Sc4RuIr3 (Im-3m)

This crystal was modelled from ScIr (Pm-3m) by replacing 25% of the Ir by Ru in an ordered pattern.

VASP relaxed the cell in r2SCAN, with PBE PAW potentials (Sc_sv, Ru_pv, Ir), a 450 eV cutoff, Gaussian smearing of 0.1 eV. A copy was also relaxed with PBEsol (VASP).

Computing times, on virtual CPUs of a shared Intel Xeon server
Method | k-points | One run
r2SCAN (VASP) | 8×8×8 | 3.3 min on 1 CPU
PBEsol (VASP) | 8×8×8 | 73 s on 1 CPU
revTPSS (VASP) | 8×8×8 | 4.4 min on 1 CPU
One run is the wall time to compute the 8-atom cell from scratch, at fixed geometry with those k-points, plus any analysis of its bands, orbitals and charges, which differs between methods.

The thermal expansion is from quasi-harmonic theory to first order, for the perfect crystal. Against 74 measured crystals, r2SCAN's mean coefficient was typically 10% off, and one time in ten 30% or more. PBEsol's was no worse, at 9% and 21%. The phonons were computed in supercells, with k-meshes of their own and a smearing of 0.3 eV. The learned potential's expansion is only a rough guide: typically 10% off PBEsol's, and at times a third or more. A metal's electrons add a small part, which the learned potential leaves out. The heat capacity is that of harmonic phonons and any free electrons at the static lattice, with the work of expansion. Against 65 measured crystals, the heat capacity in r2SCAN or PBEsol was typically 1.5% off, and one time in ten 5% or more.

Property | Method and value
Formation energy (eV/atom) | r2SCAN gives −1.045, PBEsol gives −0.918
Volume per atom (Å³) | r2SCAN gives 16.54, PBEsol gives 16.12
Mean linear thermal expansion coefficient at 300 K (10⁻⁶/K) | r2SCAN gives 7.59, PBEsol gives 7.81
Heat capacity at constant pressure at 300 K (J/(K·mol of atoms)) | r2SCAN gives 23.6, PBEsol gives 23.6

It has no band gap in r2SCAN.

At 0 K, r2SCAN finds no imaginary vibration at the zone centre. Its r2SCAN energy of mixing from ScIr and ScRu in the Pm-3m structure is −42 meV/atom.

data_Sc4RuIr3
_symmetry_space_group_name_H-M 'Im-3m'
_symmetry_Int_Tables_number 229
_cell_length_a 6.421
_cell_length_b 6.421
_cell_length_c 6.421
_cell_angle_alpha 90
_cell_angle_beta 90
_cell_angle_gamma 90
loop_
_atom_site_label
_atom_site_fract_x
_atom_site_fract_y
_atom_site_fract_z
Sc1 0.25 0.25 0.25
Ru1 0 0 0
Ir1 0 0 0.5